Relaxed structures: AlGe21Si2

A second Al atom was put on Ge sites at different distances from the first, in Al-doped Ge11Si. All runs used one cell of 24 atoms, in which the atoms and the lattice relaxed.

AlGe21Si2 (P1), relaxed in PBEsol (GPAW):
24
Lattice="-2.2964 -4.0127 6.518 2.3001 -4.0132 -6.517 10.4319 -2.0113 0.0316" pbc="T T T"
Ge 8.096 -6.005 -3.259
Ge 4.636 -4.015 -3.263
Ge 1.185 -6.021 -3.247
Ge 1.155 -2.005 -3.248
Ge 3.485 -6.019 -2.388
Ge 10.415 -6.03 -2.422
Ge 6.928 -4.013 -2.417
Ge 3.471 -2.009 -2.406
Ge 6.931 -8.027 0.049
Si 3.498 -6.036 0.031
Ge 0.033 -4.01 0.013
Al 6.971 -4.015 0.049
Si 3.471 -1.992 0.021
Ge 0.002 -0.007 0.003
Ge 2.325 -8.017 0.782
Ge 9.271 -8.029 0.84
Ge 5.761 -6.013 0.801
Ge 2.369 -4.024 0.798
Ge 9.286 -4.024 0.849
Ge 5.745 -2.016 0.795
Ge 5.798 -6.039 3.257
Ge 2.341 -4.013 3.276
Ge 8.112 -6.019 4.091
Ge 4.659 -4.017 4.096

AlGe10Si (P1), close pair, relaxed in PBEsol (GPAW):
24
Lattice="-2.3031 -4.0129 6.5602 2.2982 -4.0098 -6.56 10.433 -1.9994 0.0286" pbc="T T T"
Ge 1.186 -6.02 -3.255
Ge 8.098 -5.997 -3.285
Ge 4.629 -4.014 -3.305
Ge 1.15 -2.008 -3.28
Ge 6.924 -4.004 -2.451
Ge 3.478 -6.009 -2.382
Ge 10.419 -6.027 -2.428
Ge 3.468 -2.007 -2.427
Ge 6.934 -8.015 0.041
Si 3.509 -6.031 0.043
Ge 0.026 -4.014 0.005
Al 6.923 -3.992 0.005
Si 3.459 -1.989 0.009
Ge 10.424 -2.018 0.017
Ge 2.307 -8.007 0.773
Ge 9.284 -8.02 0.83
Ge 5.769 -5.998 0.829
Ge 2.363 -4.024 0.807
Ge 5.738 -1.996 0.811
Al 9.301 -4.019 0.879
Ge 5.8 -6.028 3.283
Ge 2.334 -4.007 3.296
Ge 8.117 -5.997 4.127
Ge 4.654 -4.006 4.125

AlGe10Si (P1), middle pair, relaxed in PBEsol (GPAW):
24
Lattice="-2.2962 -3.9865 6.512 2.2966 -4.0072 -6.5248 10.5068 -1.999 0.0578" pbc="T T T"
Ge 1.173 -6.008 -3.261
Ge 4.661 -4.015 -3.256
Ge 8.152 -5.991 -3.234
Ge 3.463 -5.991 -2.411
Ge 10.486 -5.999 -2.402
Ge 6.935 -4.016 -2.431
Ge 3.501 -2.007 -2.399
Ge 6.999 -7.984 0.042
Si 3.506 -6.009 0.003
Ge 0.033 -3.989 0.004
Si 3.508 -1.983 0.029
Ge 0.026 -0.006 0
Al 7.031 -4.004 0.059
Ge 2.341 -7.986 0.789
Ge 5.749 -6.007 0.791
Ge 2.378 -4.001 0.804
Ge 5.784 -1.994 0.824
Ge 9.345 -7.991 0.866
Ge 9.352 -3.994 0.872
Ge -1.117 -5.981 3.272
Al 5.887 -6.001 3.278
Ge 2.367 -3.975 3.284
Ge 8.192 -5.987 4.121
Ge 4.678 -3.99 4.102

AlGe10Si (P1), far pair, relaxed in PBEsol (GPAW):
24
Lattice="-2.3052 -3.9976 6.565 2.2991 -3.9787 -6.5556 10.4731 -1.9862 0.0429" pbc="T T T"
Ge 1.192 -5.988 -3.268
Ge 8.127 -5.957 -3.268
Ge 4.681 -3.991 -3.271
Ge 3.472 -5.958 -2.403
Ge 10.46 -5.976 -2.428
Ge 6.955 -3.964 -2.417
Ge 3.481 -2.003 -2.415
Ge 6.964 -7.969 0.049
Si 3.493 -5.997 0.019
Ge 0.018 -3.984 0.01
Al 7.013 -3.992 0.049
Si 3.49 -1.981 0.023
Ge 0.031 -0.012 -0.008
Ge 2.32 -7.967 0.824
Ge 5.743 -5.967 0.824
Ge 2.359 -3.996 0.815
Ge 5.763 -1.998 0.824
Ge 9.306 -7.986 0.883
Ge 9.327 -3.965 0.891
Ge -1.131 -5.98 3.301
Ge 5.81 -5.997 3.266
Ge 2.338 -3.983 3.3
Al 8.111 -5.968 4.135
Ge 4.659 -3.995 4.126
